Relaxed structures: HfSiTe

In HfSiTe, every Te atom was replaced by S or Se. Each began in the structure of HfSiTe, and the atoms and the lattice relaxed within its symmetry.

HfSiS (P4/nmm), relaxed in PBE+D3(BJ) (GPAW):
{"group": "P4/nmm", "origin": 2, "cell": {"a": 3.502, "c": 7.958}, "sites": [["Hf", "2c", 0.25, 0.25, 0.7305], ["S", "2c", 0.25, 0.25, 0.3809], ["Si", "2a", 0.25, 0.75, 0]]}

HfSiSe (P4/nmm), relaxed in PBE+D3(BJ) (GPAW):
{"group": "P4/nmm", "origin": 2, "cell": {"a": 3.576, "c": 8.297}, "sites": [["Hf", "2c", 0.25, 0.25, 0.7453], ["Se", "2c", 0.25, 0.25, 0.3791], ["Si", "2a", 0.25, 0.75, 0]]}

HfSiSe (P4/nmm), held on the lattice of HfSiTe, relaxed in PBE+D3(BJ) (GPAW):
{"group": "P4/nmm", "origin": 2, "cell": {"a": 3.651, "c": 9.325}, "sites": [["Hf", "2c", 0.25, 0.25, 0.7724], ["Se", "2c", 0.25, 0.25, 0.3466], ["Si", "2a", 0.25, 0.75, 0]]}
